Relaxed structures: SnBiSbTe4

Sheets with different numbers of (001) layers were taken from layered SnBiSbTe4, stacked as in the bulk. Indices refer to the conventional cell of the ordered crystal (P2/m). On the hexagonal axes of the simpler crystal in which Sb and Bi aren't told apart, (001) is of the type {0001}. Each sheet stands free in vacuum, and its atoms and in-plane lattice relaxed.

SnBiSbTe4 (P2/m), relaxed in rVV10:
{"group": "P2/m", "cell": {"a": 7.762, "b": 4.471, "c": 14.287, "beta": 100.44}, "sites": [["Bi", "2m", 0.428, 0, 0.2808], ["Sb", "2n", 0.0753, 0.5, 0.7184], ["Sn", "1a", 0, 0, 0], ["Sn", "1e", 0.5, 0.5, 0], ["Te", "2m", 0.1261, 0, 0.4], ["Te", "2m", 0.2869, 0, 0.8643], ["Te", "2n", 0.2104, 0.5, 0.1354], ["Te", "2n", 0.3581, 0.5, 0.5959]]}

A sheet of SnBiSbTe4 (P2/m), 1 layer, relaxed in r2SCAN+rVV10:
14
Lattice="4.357 0 0 0 7.5573 0 0 0 24.3549" pbc="T T F"
Te 2.179 3.854 6.585
Te 0 7.484 6.622
Bi 0 2.532 8.278
Sb 2.179 6.284 8.268
Te 2.179 1.248 10.311
Te 0 5.043 10.3
Sn 0 0 12.177
Sn 2.179 3.779 12.177
Te 2.179 6.31 14.044
Te 0 2.515 14.055
Sb 2.179 1.274 16.087
Bi 0 5.026 16.077
Te 0 0.073 17.732
Te 2.179 3.703 17.77

A sheet of SnBiSbTe4 (P2/m), 1 layer, relaxed in rVV10:
14
Lattice="4.4396 0 0 0 7.6991 0 0 0 24.3549" pbc="T T F"
Te 2.22 3.919 6.477
Te 0 7.629 6.513
Bi 0 2.575 8.193
Sb 2.22 6.401 8.185
Te 2.22 1.271 10.265
Te 0 5.136 10.256
Sn 0 0 12.177
Sn 2.22 3.85 12.177
Te 0 2.564 14.099
Te 2.22 6.429 14.09
Sb 2.22 1.298 16.169
Bi 0 5.124 16.162
Te 0 0.07 17.842
Te 2.22 3.78 17.878

A sheet of SnBiSbTe4 (P2/m), 2 layers, relaxed in r2SCAN+rVV10:
28
Lattice="4.366 0 0 0 7.5728 0 0 0 38.4042" pbc="T T F"
Te 2.183 3.877 6.576
Te 0 7.512 6.616
Bi 0 2.555 8.265
Sb 2.183 6.314 8.255
Te 2.183 1.264 10.292
Te 0 5.064 10.285
Sn 0 0.02 12.153
Sn 2.183 3.804 12.15
Te 0 2.528 14.024
Te 2.183 6.335 14.016
Sb 2.183 1.291 16.043
Bi 0 5.05 16.039
Te 0 0.076 17.688
Te 2.183 3.73 17.746
Te 0 2.449 20.716
Te 2.183 6.367 20.659
Sb 2.183 1.234 22.362
Bi 0 5.048 22.365
Te 2.183 3.763 24.388
Te 0 7.57 24.38
Sn 0 2.505 26.252
Sn 2.183 6.294 26.254
Te 2.183 1.261 28.112
Te 0 5.033 28.119
Sb 2.183 3.784 30.15
Bi 0 7.542 30.139
Te 0 2.586 31.788
Te 2.183 6.221 31.828

A sheet of SnBiSbTe4 (P2/m), 2 layers, relaxed in rVV10:
28
Lattice="4.4557 0 0 0 7.7288 0 0 0 38.4042" pbc="T T F"
Te 2.228 3.949 6.473
Te 0 7.67 6.512
Bi 0 2.605 8.18
Sb 2.228 6.444 8.174
Te 2.228 1.288 10.246
Te 0 5.165 10.242
Sn 0 0.023 12.146
Sn 2.228 3.884 12.147
Te 0 2.576 14.068
Te 2.228 6.464 14.059
Sb 2.228 1.318 16.122
Bi 0 5.157 16.109
Te 0 0.064 17.796
Te 2.228 3.82 17.851
Te 0 2.513 20.609
Te 2.228 6.486 20.554
Sb 2.228 1.259 22.282
Bi 0 5.148 22.295
Te 0 0.001 24.336
Te 2.228 3.841 24.346
Sn 0 2.554 26.259
Sn 2.228 6.422 26.257
Te 2.228 1.288 28.158
Te 0 5.141 28.162
Sb 2.228 3.861 30.23
Bi 0 7.701 30.224
Te 0 2.635 31.892
Te 2.228 6.357 31.931
